Relaxed structures: Hg4SSe2Te

In Hg4SSe2Te, every Hg atom was replaced by Zn or Cd. Each began in the structure of Hg4SSe2Te, and the atoms and the lattice relaxed within its symmetry.

Hg4SSe2Te (I-42m), relaxed in WC (SIESTA):
{"group": "I-42m", "cell": {"a": 6.223, "c": 12.428}, "sites": [["Hg", "8i", 0.2323, 0.2323, 0.6256], ["S", "2b", 0, 0, 0.5], ["Se", "4d", 0, 0.5, 0.25], ["Te", "2a", 0, 0, 0]]}

Zn4SSe2Te (I-42m), relaxed in WC (SIESTA):
{"group": "I-42m", "cell": {"a": 5.727, "c": 11.424}, "sites": [["S", "2b", 0, 0, 0.5], ["Se", "4d", 0, 0.5, 0.25], ["Te", "2a", 0, 0, 0], ["Zn", "8i", 0.2292, 0.2292, 0.6261]]}

Cd4SSe2Te (I-42m), relaxed in WC (SIESTA):
{"group": "I-42m", "cell": {"a": 6.161, "c": 12.266}, "sites": [["Cd", "8i", 0.2314, 0.2314, 0.6261], ["S", "2b", 0, 0, 0.5], ["Se", "4d", 0, 0.5, 0.25], ["Te", "2a", 0, 0, 0]]}

Cd4SSe2Te (I-42m), held on the lattice of Hg4SSe2Te, relaxed in r2SCAN (our DFT code):
{"group": "I-42m", "cell": {"a": 6.221, "c": 12.401}, "sites": [["Cd", "8i", 0.2321, 0.2321, 0.6265], ["S", "2b", 0, 0, 0.5], ["Se", "4d", 0, 0.5, 0.25], ["Te", "2a", 0, 0, 0]]}

Cd4SSe2Te (I-42m), held on the lattice of Hg4SSe2Te, relaxed in PBEsol (our DFT code):
{"group": "I-42m", "cell": {"a": 6.168, "c": 12.286}, "sites": [["Cd", "8i", 0.2321, 0.2321, 0.6264], ["S", "2b", 0, 0, 0.5], ["Se", "4d", 0, 0.5, 0.25], ["Te", "2a", 0, 0, 0]]}

Cd4SSe2Te (I-42m), held on the lattice of Hg4SSe2Te, relaxed in WC (SIESTA):
{"group": "I-42m", "cell": {"a": 6.223, "c": 12.429}, "sites": [["Cd", "8i", 0.2317, 0.2317, 0.626], ["S", "2b", 0, 0, 0.5], ["Se", "4d", 0, 0.5, 0.25], ["Te", "2a", 0, 0, 0]]}
